Relaxed structures: Sc2CuInO5

In Sc2CuInO5, every Sc atom was replaced by Al or Y. Each began in the structure of Sc2CuInO5, and the atoms and the lattice relaxed within its symmetry.

Sc2CuInO5 (P3m1), unstable to distortion according to a learned potential, relaxed in LDA+U (GPAW):
{"group": "P3m1", "cell": {"a": 3.205, "c": 11.672}, "sites": [["Cu", "1b", "1/3", "2/3", 0.8642], ["In", "1c", "2/3", "1/3", 0.0972], ["O", "1a", 0, 0, 0.0157], ["O", "1b", "1/3", "2/3", 0.2162], ["O", "1b", "1/3", "2/3", 0.6075], ["O", "1c", "2/3", "1/3", 0.3933], ["O", "1c", "2/3", "1/3", 0.7867], ["Sc", "1a", 0, 0, 0.3422], ["Sc", "1a", 0, 0, 0.677]]}

Al2CuInO5 (P3m1), spin-polarized, unstable to distortion according to a learned potential, relaxed in rev-vdW-DF2 (VASP):
{"group": "P3m1", "cell": {"a": 3.007, "c": 12.331}, "sites": [["Al", "1a", 0, 0, 0.3484], ["Al", "1a", 0, 0, 0.6665], ["Cu", "1b", "1/3", "2/3", 0.8684], ["In", "1c", "2/3", "1/3", 0.1076], ["O", "1a", 0, 0, 0.0068], ["O", "1b", "1/3", "2/3", 0.2333], ["O", "1b", "1/3", "2/3", 0.6092], ["O", "1c", "2/3", "1/3", 0.3929], ["O", "1c", "2/3", "1/3", 0.7669]]}

Y2CuInO5 (P3m1), unstable to distortion according to a learned potential, relaxed in rev-vdW-DF2 (VASP):
{"group": "P3m1", "cell": {"a": 3.456, "c": 12.105}, "sites": [["Cu", "1b", "1/3", "2/3", 0.8698], ["In", "1c", "2/3", "1/3", 0.0855], ["O", "1a", 0, 0, 0.0167], ["O", "1b", "1/3", "2/3", 0.2024], ["O", "1b", "1/3", "2/3", 0.616], ["O", "1c", "2/3", "1/3", 0.3891], ["O", "1c", "2/3", "1/3", 0.8066], ["Y", "1a", 0, 0, 0.3292], ["Y", "1a", 0, 0, 0.6847]]}

Y2CuInO5 (P3m1), unstable to distortion according to a learned potential, relaxed in LDA+U (GPAW):
{"group": "P3m1", "cell": {"a": 3.402, "c": 11.631}, "sites": [["Cu", "1b", "1/3", "2/3", 0.872], ["In", "1c", "2/3", "1/3", 0.0826], ["O", "1a", 0, 0, 0.0168], ["O", "1b", "1/3", "2/3", 0.1998], ["O", "1b", "1/3", "2/3", 0.6148], ["O", "1c", "2/3", "1/3", 0.3887], ["O", "1c", "2/3", "1/3", 0.8084], ["Y", "1a", 0, 0, 0.33], ["Y", "1a", 0, 0, 0.6869]]}

Al2CuInO5 (P3m1), held on the lattice of Sc2CuInO5, spin-polarized, relaxed in r2SCAN+rVV10 (VASP):
{"group": "P3m1", "cell": {"a": 3.253, "c": 11.936}, "sites": [["Al", "1a", 0, 0, 0.3377], ["Al", "1a", 0, 0, 0.6782], ["Cu", "1b", "1/3", "2/3", 0.864], ["In", "1c", "2/3", "1/3", 0.1001], ["O", "1a", 0, 0, 0.0179], ["O", "1b", "1/3", "2/3", 0.2192], ["O", "1b", "1/3", "2/3", 0.6266], ["O", "1c", "2/3", "1/3", 0.3757], ["O", "1c", "2/3", "1/3", 0.7807]]}

Al2CuInO5 (P3m1), held on the lattice of Sc2CuInO5, spin-polarized, relaxed in rev-vdW-DF2 (VASP):
{"group": "P3m1", "cell": {"a": 3.26, "c": 12.148}, "sites": [["Al", "1a", 0, 0, 0.3356], ["Al", "1a", 0, 0, 0.6787], ["Cu", "1b", "1/3", "2/3", 0.8636], ["In", "1c", "2/3", "1/3", 0.1003], ["O", "1a", 0, 0, 0.0173], ["O", "1b", "1/3", "2/3", 0.2197], ["O", "1b", "1/3", "2/3", 0.6281], ["O", "1c", "2/3", "1/3", 0.3751], ["O", "1c", "2/3", "1/3", 0.7816]]}
